Orthorhombic Ga4Al3Sb2As5 from first principles

This crystal was modelled from Ga4Al3P2As5 (Imm2; itself made from GaAs by substitution) by replacing P by Sb.

VASP relaxed the cell in r2SCAN, with PBE PAW potentials (Al, Ga_d, As, Sb), a 520 eV cutoff, Gaussian smearing of 0.02 eV. That geometry also served for the hybrid HSE06 (VASP). A copy was also relaxed with PBEsol (VASP).

Computing times, on virtual CPUs of a shared AMD EPYC server
Method | k-points | One run
r2SCAN (VASP) | 6×6×6 | 3.3 min on 8 CPUs
PBEsol (VASP) | 6×6×6 | 3.9 min on 6 CPUs
LAK (VASP) | 6×6×6 | 35 min on 4 CPUs
TASK (VASP) | 6×6×6 | 2.6 min on 4 CPUs
PBE0 (VASP) | 3×3×3 | 3.8 min on 16 CPUs
HSE06 (VASP) | 3×3×3 | 4.7 min on 16 CPUs
One run is the wall time to compute the 14-atom cell from scratch, at fixed geometry with those k-points, plus any analysis of its bands, orbitals and charges, which differs between methods.

Spin-orbit coupling is left out of the properties listed below, though the crystal holds Sb.

The crystal is orthorhombic (Imm2). Its primitive cell in extended XYZ format, in Å:
14
Lattice="0 -4.1135 0 -4.1149 0 0 2.0574 -2.0568 -20.2804" pbc="T T T"
Al -2.057 -2.057 -3.155
Al 0 -4.114 -5.932
Al 0 -4.114 -11.466
Sb -2.057 -4.114 -15.834
Sb 0 -2.057 -1.53
Ga -2.057 -2.057 -20.211
Ga -2.057 -2.057 -8.7
Ga -2.057 -2.057 -14.237
Ga 0 -4.114 -17.432
As -2.057 -4.114 -4.546
As 0 -2.057 -7.307
As -2.057 -4.114 -10.092
As 0 -2.057 -12.841
As 0 -2.057 -18.821

At 0 K, the machine-learned potential PET-OMAD-S finds no imaginary vibration in a supercell of 56 atoms.

Property | r2SCAN | HSE06 | PBEsol
Band gap (eV) | 0.75 | 1.16 | 0.33
Formation energy (eV/atom) | −0.425 | n/a | −0.273
Volume per atom (Å³) | 24.52 | n/a | 24.45
Harmonic-mean electron mass (m_e) | 0.086 | n/a | 0.045

In r2SCAN the gap is direct; the valence edge is mainly Sb p and As p; the conduction edge is mainly Ga s and As s. PBE0 typically makes a semiconductor's gap 0.5 eV too wide. The hybrid PBE0 in the program VASP disagrees on the band gap, giving 1.78 eV.